Relaxed structures: Ir5ZnAl4

Films of Ir5ZnAl4 were cut with (110) or (101) faces. Each has the bulk's composition, and bare surfaces. Indices refer to the conventional cell of the ordered crystal (P4/mmm). On the cubic axes of the simpler crystal in which Al and Zn aren't told apart, (110) is of the type {110} and (101) is of the type {510}. The in-plane lattice was held at the bulk's, and all atoms relaxed.

Ir5ZnAl4 (P4/mmm), relaxed in PBEsol:
{"group": "P4/mmm", "cell": {"a": 2.987, "c": 14.95}, "sites": [["Al", "2h", 0.5, 0.5, 0.1009], ["Al", "2h", 0.5, 0.5, 0.3034], ["Ir", "1a", 0, 0, 0], ["Ir", "2g", 0, 0, 0.1991], ["Ir", "2g", 0, 0, 0.3973], ["Zn", "1d", 0.5, 0.5, 0.5]]}

Ir5ZnAl4 (P4/mmm), relaxed in r2SCAN+D3(BJ):
{"group": "P4/mmm", "cell": {"a": 2.978, "c": 14.918}, "sites": [["Al", "2h", 0.5, 0.5, 0.1008], ["Al", "2h", 0.5, 0.5, 0.3031], ["Ir", "1a", 0, 0, 0], ["Ir", "2g", 0, 0, 0.1989], ["Ir", "2g", 0, 0, 0.397], ["Zn", "1d", 0.5, 0.5, 0.5]]}

The (110) surface of Ir5ZnAl4 (P4/mmm), 8.4 Å film, relaxed in r2SCAN:
40
Lattice="14.9864 0 0 0 4.2299 0 0 0 19.3361" pbc="T T F"
Al 1.48 0 6.39
Al 4.483 0 6.443
Zn 7.493 0 6.356
Al 10.503 0 6.443
Al 13.507 0 6.39
Ir 0 2.115 6.584
Ir 2.965 2.115 6.587
Ir 5.951 2.115 6.589
Ir 9.036 2.115 6.589
Ir 12.022 2.115 6.587
Ir 0 0 8.646
Ir 2.961 0 8.644
Ir 5.933 0 8.635
Ir 9.054 0 8.635
Ir 12.026 0 8.644
Al 1.488 2.115 8.594
Al 4.495 2.115 8.607
Zn 7.493 2.115 8.619
Al 10.492 2.115 8.607
Al 13.498 2.115 8.594
Al 1.488 0 10.742
Al 4.495 0 10.729
Zn 7.493 0 10.717
Al 10.492 0 10.729
Al 13.498 0 10.742
Ir 0 2.115 10.69
Ir 2.961 2.115 10.692
Ir 5.933 2.115 10.701
Ir 9.054 2.115 10.701
Ir 12.026 2.115 10.692
Ir 2.965 0 12.749
Ir 5.951 0 12.747
Ir 9.036 0 12.747
Ir 12.022 0 12.749
Ir 0 0 12.752
Al 1.48 2.115 12.946
Al 4.483 2.115 12.893
Al 10.503 2.115 12.893
Al 13.507 2.115 12.946
Zn 7.493 2.115 12.98

The (110) surface of Ir5ZnAl4 (P4/mmm), 8.4 Å film, relaxed in PBEsol:
40
Lattice="14.9491 0 0 0 4.2241 0 0 0 19.3361" pbc="T T F"
Zn 7.475 0 6.349
Al 1.481 0 6.384
Al 4.485 0 6.43
Al 10.465 0 6.43
Al 13.468 0 6.384
Ir 0 2.112 6.592
Ir 2.966 2.112 6.596
Ir 5.95 2.112 6.6
Ir 8.999 2.112 6.6
Ir 11.983 2.112 6.596
Ir 0 0 8.643
Ir 2.959 0 8.641
Ir 5.928 0 8.631
Ir 9.021 0 8.631
Ir 11.99 0 8.641
Al 1.487 2.112 8.603
Al 4.489 2.112 8.616
Zn 7.475 2.112 8.631
Al 10.46 2.112 8.616
Al 13.462 2.112 8.603
Al 1.487 0 10.733
Al 4.489 0 10.72
Zn 7.475 0 10.706
Al 10.46 0 10.72
Al 13.462 0 10.733
Ir 0 2.112 10.693
Ir 2.959 2.112 10.695
Ir 5.928 2.112 10.705
Ir 9.021 2.112 10.705
Ir 11.99 2.112 10.695
Ir 0 0 12.744
Ir 2.966 0 12.74
Ir 5.95 0 12.736
Ir 8.999 0 12.736
Ir 11.983 0 12.74
Al 4.485 2.112 12.906
Al 10.465 2.112 12.906
Al 1.481 2.112 12.952
Zn 7.475 2.112 12.987
Al 13.468 2.112 12.952

The (110) surface of Ir5ZnAl4 (P4/mmm), 8.4 Å film, relaxed in r2SCAN+D3(BJ):
40
Lattice="14.9166 0 0 0 4.2114 0 0 0 19.3361" pbc="T T F"
Zn 7.458 0 6.35
Al 1.474 0 6.389
Al 4.465 0 6.441
Al 10.451 0 6.441
Al 13.443 0 6.389
Ir 0 2.106 6.586
Ir 2.953 2.106 6.589
Ir 5.928 2.106 6.59
Ir 8.988 2.106 6.59
Ir 11.963 2.106 6.589
Ir 0 0 8.646
Ir 2.949 0 8.645
Ir 5.909 0 8.635
Ir 9.008 0 8.635
Ir 11.968 0 8.645
Al 1.482 2.106 8.597
Al 4.476 2.106 8.609
Zn 7.458 2.106 8.623
Al 10.44 2.106 8.609
Al 13.434 2.106 8.597
Al 1.482 0 10.739
Al 4.476 0 10.727
Zn 7.458 0 10.714
Al 10.44 0 10.727
Al 13.434 0 10.739
Ir 0 2.106 10.69
Ir 2.949 2.106 10.691
Ir 5.909 2.106 10.701
Ir 9.008 2.106 10.701
Ir 11.968 2.106 10.691
Ir 0 0 12.75
Ir 2.953 0 12.747
Ir 5.928 0 12.746
Ir 8.988 0 12.746
Ir 11.963 0 12.747
Al 1.474 2.106 12.947
Al 4.465 2.106 12.895
Al 10.451 2.106 12.895
Al 13.443 2.106 12.947
Zn 7.458 2.106 12.986

The (101) surface of Ir5ZnAl4 (P4/mmm), 11.7 Å film, relaxed in r2SCAN:
40
Lattice="15.2819 0 0 0 2.991 0 0 0 24.1247" pbc="T T F"
Al 0.962 1.495 6.608
Ir 9 0 6.657
Al 4.143 1.495 7.24
Ir 11.793 0 7.282
Zn 7.107 1.495 7.46
Ir 14.656 0 7.699
Ir 2.36 0 8.147
Al 10.045 1.495 8.274
Ir 5.348 0 8.74
Al 12.917 1.495 8.835
Ir 8.27 0 9.424
Al 0.546 1.495 9.388
Al 3.597 1.495 9.996
Ir 11.171 0 10.118
Ir 14.092 0 10.618
Zn 6.488 1.495 10.59
Ir 1.766 0 11.107
Al 9.346 1.495 11.182
Ir 4.672 0 11.737
Al 12.332 1.495 11.807
Al 0.017 1.495 12.318
Ir 7.677 0 12.388
Al 3.003 1.495 12.942
Ir 10.583 0 13.018
Ir 13.538 0 13.507
Zn 5.861 1.495 13.535
Ir 1.178 0 14.006
Al 8.752 1.495 14.129
Ir 4.079 0 14.701
Al 11.803 1.495 14.737
Al 14.714 1.495 15.289
Ir 7.001 0 15.385
Al 2.304 1.495 15.851
Ir 9.989 0 15.978
Ir 12.975 0 16.426
Zn 5.242 1.495 16.665
Ir 0.556 0 16.843
Al 8.206 1.495 16.885
Ir 3.349 0 17.468
Al 11.387 1.495 17.517

The (101) surface of Ir5ZnAl4 (P4/mmm), 11.7 Å film, relaxed in PBEsol:
40
Lattice="15.2446 0 0 0 2.9869 0 0 0 24.1247" pbc="T T F"
Al 0.966 1.493 6.597
Ir 8.994 0 6.668
Al 4.146 1.493 7.231
Ir 11.758 0 7.279
Zn 7.094 1.493 7.456
Ir 14.616 0 7.696
Ir 2.36 0 8.153
Al 10.024 1.493 8.295
Ir 5.349 0 8.748
Al 12.884 1.493 8.836
Ir 8.239 0 9.427
Al 0.547 1.493 9.382
Al 3.593 1.493 9.991
Ir 11.142 0 10.13
Ir 14.059 0 10.616
Zn 6.473 1.493 10.595
Ir 1.765 0 11.103
Al 9.32 1.493 11.186
Ir 4.667 0 11.736
Al 12.303 1.493 11.812
Al 0.015 1.493 12.312
Ir 7.652 0 12.389
Al 2.999 1.493 12.939
Ir 10.554 0 13.022
Ir 13.505 0 13.508
Zn 5.846 1.493 13.53
Ir 1.177 0 13.994
Al 8.726 1.493 14.134
Ir 4.08 0 14.698
Al 11.771 1.493 14.742
Al 14.68 1.493 15.289
Ir 6.97 0 15.376
Al 2.295 1.493 15.83
Ir 9.959 0 15.972
Ir 12.947 0 16.429
Zn 5.224 1.493 16.669
Ir 0.561 0 16.846
Al 8.173 1.493 16.894
Ir 3.325 0 17.457
Al 11.353 1.493 17.528

The (101) surface of Ir5ZnAl4 (P4/mmm), 11.7 Å film, relaxed in r2SCAN+D3(BJ):
40
Lattice="15.211 0 0 0 2.9779 0 0 0 24.1247" pbc="T T F"
Al 0.962 1.489 6.611
Ir 8.96 0 6.657
Al 4.133 1.489 7.244
Ir 11.738 0 7.286
Zn 7.072 1.489 7.464
Ir 14.587 0 7.706
Ir 2.352 0 8.158
Al 9.995 1.489 8.285
Ir 5.327 0 8.753
Al 12.856 1.489 8.846
Ir 8.228 0 9.429
Al 0.546 1.489 9.392
Al 3.581 1.489 9.999
Ir 11.119 0 10.123
Ir 14.028 0 10.622
Zn 6.458 1.489 10.597
Ir 1.759 0 11.111
Al 9.303 1.489 11.185
Ir 4.652 0 11.739
Al 12.275 1.489 11.808
Al 0.017 1.489 12.317
Ir 7.64 0 12.386
Al 2.989 1.489 12.94
Ir 10.533 0 13.014
Ir 13.475 0 13.503
Zn 5.834 1.489 13.528
Ir 1.173 0 14.002
Al 8.711 1.489 14.125
Ir 4.064 0 14.696
Al 11.746 1.489 14.732
Al 14.647 1.489 15.279
Ir 6.964 0 15.371
Al 2.296 1.489 15.839
Ir 9.94 0 15.967
Ir 12.916 0 16.418
Zn 5.22 1.489 16.66
Ir 0.554 0 16.838
Al 8.159 1.489 16.88
Ir 3.331 0 17.467
Al 11.33 1.489 17.513
